Hexagonal LuCuO2 from first principles

LuCuO2 was built from YCuO2 (P63/mmc) by replacing Y by Lu.

The geometry is from r2SCAN (our DFT code, 500 eV cutoff) under symmetry constraints. Single-point runs followed with the hybrid HSE06 (VASP). Values from PBEsol (our DFT code) and the machine-learned potential PET-OMat-S+D3(BJ) follow a separate relaxation.

Computing times, on virtual CPUs of a shared AMD EPYC server
Method | k-points | One run
r2SCAN (our DFT code) | 8×8×2 | 25 s on 1 CPU
r2SCAN (VASP) | 8×8×2 | not given
PBEsol (our DFT code) | 8×8×2 | 16 s on 1 CPU
LAK (VASP) | 8×8×2 | not given
TM (VASP) | 8×8×2 | not given
DD-RSH-CAM (VASP) | 5×5×1 | not given
HSE06 (VASP) | 5×5×1 | not given
PET-OMat-S+D3(BJ) | n/a | under 1 s on 1 CPU
One run is the wall time to compute the 8-atom cell from scratch, at fixed geometry with those k-points, plus any analysis of its bands, orbitals and charges, which differs between methods. One run of DD-RSH-CAM (VASP) leaves out the run for its permittivity.

For the thermal conductivity, force constants were fitted to randomly displaced supercells, with k-meshes of their own, for the phonons' Boltzmann equation with three-phonon, four-phonon and isotope scattering. The crystal is perfect, ordered and at its 0 K volume, and conduction and scattering by electrons are left out. With r2SCAN or PBEsol, half of about 90 measured crystals came within a fifth and nine in ten within a factor of 2, not counting the softest and most anharmonic, for which no value is given. A learned potential lacks long-range dipole forces, and is typically 10 to 25% from DFT.

Hexagonal, P63/mmc (No. 194), with a = 3.427 Å, c = 11.379 Å
O 4f (1/3, 2/3, 0.0905)
Cu 2c (1/3, 2/3, 1/4)
Lu 2a (0, 0, 0)

Lu has 6 O at 2.23 Å.

Property | r2SCAN | HSE06 | PBEsol | PET-OMat-S+D3(BJ)
Band gap (eV) | 2.76 | 3.94 | 2.45 | n/a
Formation energy (eV/atom) | −2.581 | n/a | −2.375 | n/a
Volume per atom (Å³) | 14.47 | n/a | 14.30 | 14.23
Mean lattice thermal conductivity at 300 K (W/(m K)) | 19.7 | n/a | 14.7 | 16.7
Mean static permittivity | n/a | n/a | 11.3 | n/a
Bulk modulus (GPa) | n/a | n/a | 135 | 134

In r2SCAN the gap is indirect; the valence edge is mainly Cu d.

At 0 K, r2SCAN finds no imaginary vibration at the zone centre.